Orthorhombic ScZr2Al3 from first principles

The starting structure is a calculated one from the Alexandria database (agm005723419).

Method
Structure relaxed by r2SCAN in our DFT code. Also run on that structure: the hybrid HSE06 (our DFT code). Relaxed separately: PBEsol (our DFT code) and the machine-learned potential PET-OMAD-S.

Computing times, on virtual CPUs of a shared AMD EPYC server
Method | k-points | One run
r2SCAN (our DFT code) | 9×9×9 | 84 s on 2 CPUs
r2SCAN (VASP) | 9×9×9 | not given
PBEsol (our DFT code) | 9×9×9 | 1.8 min on 1 CPU
OFR2 (VASP) | 9×9×9 | not given
r2SCAN+SOC (our DFT code) | 9×9×9 | 92 s on 4 CPUs
HSE06 (our DFT code) | 9×9×9 | 53 s on 16 CPUs
PET-OMAD-S | n/a | under 1 s on 1 CPU
One run is the wall time to compute the 12-atom cell from scratch, at fixed geometry with those k-points, plus any analysis of its bands, orbitals and charges, which differs between methods.

HSE06 tends to make a metal's bands too wide and its moments too large, so a GGA is often nearer to measurement. The density of states is a broadened average over interpolated bands, and can be 20% or more from the value at the Fermi level itself.

Structure
The crystal is orthorhombic (Imma). Its primitive cell in fractional coordinates:
a, b, c = 4.294, 7.972, 7.972 Å; α, β, γ = 72.05°, 74.38°, 105.62°
Al 0.5 0.5 0.5
Al 0 0 0
Al 0.5015 0.1672 0.1641
Al 0.4985 0.8328 0.8359
Al 0.9985 0.6641 0.6672
Al 0.0015 0.3359 0.3328
Sc 0.75 0.9174 0.4174
Sc 0.25 0.0826 0.5826
Zr 0.75 0.2501 0.7501
Zr 0.25 0.7499 0.2499
Zr 0.75 0.5824 0.0824
Zr 0.25 0.4176 0.9176

Properties
Property | r2SCAN | HSE06 | PBEsol | PET-OMAD-S
Formation energy (eV/atom) | −0.484 | n/a | −0.455 | −0.461
Volume per atom (Å³) | 19.23 | n/a | 18.78 | 18.78
Bulk modulus (GPa) | n/a | n/a | n/a | 92
Density of states within 0.4 eV of E_F (states/eV per atom) | 0.70 | 0.57 | 0.76 | n/a

It has no band gap in r2SCAN, and the states at the Fermi level are mainly Zr d and Sc d. It has none in HSE06 either.

Stability
At 0 K, PET-OMAD-S finds no imaginary vibration in a supercell of 24 atoms.